Relaxed structures: Y5CN4

One point defect at a time was put into Y5CN4: Y vacancy (site 1 of 3); Y vacancy (site 2 of 3); C interstitial. The perfect cell has 30 atoms. Its lattice was held, and the atoms relaxed.

Y5CN4 (R-3m), relaxed in r2SCAN:
{"group": "R-3m", "cell": {"a": 3.47, "c": 43.252}, "sites": [["C", "3b", 0, 0, 0.5], ["N", "6c", 0, 0, 0.0979], ["N", "6c", 0, 0, 0.3007], ["Y", "3a", 0, 0, 0], ["Y", "6c", 0, 0, 0.2027], ["Y", "6c", 0, 0, 0.3986]]}

A neutral Y vacancy (site 1 of 3) in Y5CN4 (R-3m), 30-atom cell, relaxed in r2SCAN:
{"group": "C2/m", "cell": {"a": 6.01, "b": 10.409, "c": 14.556, "beta": 97.91}, "sites": [["C", "2d", 0, 0.5, 0.5], ["C", "4h", 0, 0.1664, 0.5], ["N", "4i", 0.0993, 0, 0.2979], ["N", "4i", 0.1726, 0.5, 0.1065], ["N", "8j", 0.1001, 0.3333, 0.3004], ["N", "8j", 0.2169, 0.1814, 0.1065], ["Y", "4g", 0, 0.3333, 0], ["Y", "4i", 0.1135, 0.5, 0.8118], ["Y", "4i", 0.2059, 0, 0.6116], ["Y", "8j", 0.0992, 0.1619, 0.8118], ["Y", "8j", 0.2029, 0.3323, 0.6119]]}

A neutral Y vacancy (site 1 of 3) in Y5CN4 (R-3m), 30-atom cell, relaxed in PBEsol:
{"group": "C2/m", "cell": {"a": 5.96, "b": 10.322, "c": 14.412, "beta": 97.92}, "sites": [["C", "2d", 0, 0.5, 0.5], ["C", "4h", 0, 0.1665, 0.5], ["N", "4i", 0.0994, 0, 0.2985], ["N", "4i", 0.1727, 0.5, 0.1066], ["N", "8j", 0.1001, 0.3333, 0.3004], ["N", "8j", 0.2168, 0.1814, 0.1065], ["Y", "4g", 0, 0.3333, 0], ["Y", "4i", 0.1128, 0.5, 0.8106], ["Y", "4i", 0.2055, 0, 0.6102], ["Y", "8j", 0.099, 0.162, 0.8106], ["Y", "8j", 0.2025, 0.3323, 0.6105]]}

A neutral Y vacancy (site 2 of 3) in Y5CN4 (R-3m), 30-atom cell, relaxed in r2SCAN:
29
Lattice="0 6.0095 0 -5.2044 -3.0048 0 0 -2.0032 14.4175" pbc="T T T"
N -3.471 -2.003 1.448
N -1.733 1.001 1.448
N 0 4.007 1.448
Y -1.747 -1.009 2.778
Y -3.457 1.996 2.778
Y 0 2.018 2.771
N -3.469 0 4.231
N -1.736 3.005 4.231
N 0 -0.001 4.279
Y -3.493 -2.017 5.618
Y -1.711 0.988 5.618
Y 0 4.033 5.618
C -1.895 -1.094 7.14
C -3.309 1.911 7.14
C 0 2.188 7.139
Y -3.47 0 8.851
Y -1.735 3.005 8.851
N -3.298 -1.904 10.285
N -1.906 1.1 10.285
N 0 3.809 10.285
Y -1.685 -0.973 11.536
Y 0 1.946 11.536
Y -3.52 2.032 11.536
N 0 0.001 13.037
N -3.469 0 13.072
N -1.735 3.005 13.072
Y -3.456 -1.995 14.364
Y -1.748 1.009 14.364
Y 0 3.991 14.372

A neutral Y vacancy (site 2 of 3) in Y5CN4 (R-3m), 30-atom cell, relaxed in PBEsol:
29
Lattice="0 5.9596 0 -5.1612 -2.9798 0 0 -1.9865 14.2747" pbc="T T T"
N -3.442 -1.987 1.429
N -1.719 0.993 1.429
N 0 3.973 1.429
Y -1.732 -1 2.766
Y -3.429 1.98 2.766
Y 0 2 2.759
N -3.44 0 4.191
N 0 -0.001 4.237
N -1.721 2.98 4.191
Y -3.466 -2 5.583
Y -1.696 0.979 5.583
Y 0 4.001 5.584
C -1.873 -1.081 7.068
C -3.288 1.899 7.068
C 0 2.162 7.067
Y -3.441 0 8.744
Y -1.72 2.98 8.744
N -3.272 -1.889 10.168
N -1.89 1.091 10.168
N 0 3.778 10.168
Y -1.672 -0.966 11.421
Y 0 1.932 11.421
Y -3.489 2.014 11.421
N -3.44 0 12.93
N 0 0.001 12.899
N -1.721 2.98 12.93
Y -3.428 -1.979 14.23
Y -1.733 1.001 14.23
Y 0 3.958 14.237

A neutral C interstitial in Y5CN4 (R-3m), 30-atom cell, relaxed in r2SCAN:
{"group": "C2/m", "cell": {"a": 6.01, "b": 10.409, "c": 14.556, "beta": 97.91}, "sites": [["C", "2a", 0, 0, 0], ["C", "2b", 0, 0.5, 0], ["C", "4g", 0, 0.3712, 0], ["N", "4i", 0.0928, 0.5, 0.793], ["N", "4i", 0.1938, 0, 0.5983], ["N", "8j", 0.0811, 0.172, 0.7938], ["N", "8j", 0.1945, 0.3335, 0.5977], ["Y", "2d", 0, 0.5, 0.5], ["Y", "4h", 0, 0.1667, 0.5], ["Y", "4i", 0.1197, 0, 0.3104], ["Y", "4i", 0.2402, 0, 0.8731], ["Y", "8j", 0.1098, 0.3327, 0.3061], ["Y", "8j", 0.2173, 0.1611, 0.1082]]}

A neutral C interstitial in Y5CN4 (R-3m), 30-atom cell, relaxed in PBEsol:
{"group": "C2/m", "cell": {"a": 5.96, "b": 10.322, "c": 14.412, "beta": 97.92}, "sites": [["C", "2a", 0, 0, 0], ["C", "2b", 0, 0.5, 0], ["C", "4g", 0, 0.3695, 0], ["N", "4i", 0.0928, 0.5, 0.7933], ["N", "4i", 0.1939, 0, 0.5983], ["N", "8j", 0.0818, 0.1724, 0.7938], ["N", "8j", 0.1947, 0.3335, 0.5977], ["Y", "2d", 0, 0.5, 0.5], ["Y", "4h", 0, 0.1667, 0.5], ["Y", "4i", 0.1194, 0, 0.3101], ["Y", "4i", 0.2417, 0, 0.8727], ["Y", "8j", 0.1099, 0.3328, 0.3062], ["Y", "8j", 0.2167, 0.1621, 0.1081]]}
